Relaxed structures: NbSn2S4Se2

Sheets with different numbers of (001) layers were taken from layered NbSn2S4Se2, stacked as in the bulk. Indices refer to the conventional cell of the ordered crystal (Cm). Each sheet stands free in vacuum, and its atoms and in-plane lattice relaxed.

A sheet of NbSn2S4Se2 (Cm), 1 layer, relaxed in PBE+D3(BJ) (GPAW):
9
Lattice="9.936 -0.008 0 -0.6546 3.5549 0 0 0 16.1383" pbc="T T F"
S 8.513 1.568 6.446
Se 4.945 2.748 6.51
S 2.082 0.383 6.703
Nb 9.27 3.545 7.677
Sn 6.405 1.179 8.118
Sn 2.895 2.371 8.292
S 7.398 3.2 9.38
Se 0.527 1.935 9.474
S 4.373 0.805 9.7

A sheet of NbSn2S4Se2 (Cm), 2 layers, relaxed in PBE+D3(BJ) (GPAW):
18
Lattice="9.9438 -0.0047 0 -0.6539 3.5512 0 0 0 21.9505" pbc="T T F"
S 8.542 1.573 6.458
Se 4.983 2.753 6.458
S 2.07 0.381 6.644
Nb 0.002 0 7.707
Sn 6.423 1.183 8.086
Sn 2.903 2.37 8.197
S 7.389 3.197 9.374
Se 0.583 1.943 9.466
S 4.358 0.802 9.623
S 8.611 1.586 12.314
Se 5.082 2.772 12.365
S 2.156 0.397 12.507
Nb 0.082 0.015 13.531
Sn 6.506 1.198 14
Sn 2.992 2.387 14.09
Se 0.645 1.954 15.312
S 7.509 3.219 15.251
S 4.445 0.819 15.528
